Mg2CoZn2Hg (C2/m)

This crystal was built from Mg2CoZn3 (R-3m) by replacing 33.3% of the Zn by Cu in an ordered pattern, then replacing Cu by Hg.

Method
The geometry is from r2SCAN (500 eV cutoff) under symmetry constraints. Values from the hybrid HSE06, PBEsol and the machine-learned potential PET-OMat-S follow a separate relaxation.

Computing times, on virtual CPUs of a shared AMD EPYC server
Method | k-points | One run
r2SCAN | 9×9×9 | 96 s on 1 CPU
PBEsol | 9×9×9 | 60 s on 1 CPU
r2SCAN+rVV10 | 9×9×9 | 51 s on 1 CPU
HSE06 | 7×7×7 | 64 s on 4 CPUs
PET-OMat-S | n/a | under 1 s on 1 CPU
One run is the wall time to compute the 6-atom cell from scratch, at fixed geometry with those k-points, plus any analysis of its bands, orbitals and charges, which differs between methods.

The properties listed below are for a state with no moment on Co. HSE06 tends to make a metal's bands too wide and its moments too large, so a GGA is often nearer to measurement. The density of states is a broadened average over interpolated bands, and can be 20% or more from the value at the Fermi level itself.

Structure
Monoclinic, C2/m (No. 12), with a = 8.780 Å, b = 5.012 Å, c = 5.273 Å, β = 122.8°
Mg 4i (0.623, 0, 0.350)
Co 2a (0, 0, 0)
Hg 2c (0, 0, 1/2)
Zn 4e (1/4, 1/4, 0)

Properties
Property | r2SCAN | HSE06 | PBEsol | PET-OMat-S
Formation energy (eV/atom) | −0.020 | 0.055 | −0.097 | −0.062
Volume per atom (Å³) | 16.26 | 16.52 | 16.09 | 16.89
Bulk modulus (GPa) | n/a | n/a | 93 | 76
Density of states at E_F (states/eV per atom) | 0.47 | 0.37 | 0.50 | n/a
Shear modulus (GPa) | n/a | n/a | 47 | 38
Debye temperature from elasticity (K) | n/a | n/a | 327 | 296
Highest phonon at Γ (cm⁻¹) | 285 | 281 | 289 | 276

It has no band gap in r2SCAN. It has none in HSE06 either.

Stability
At 0 K, r2SCAN finds no imaginary vibration at the zone centre.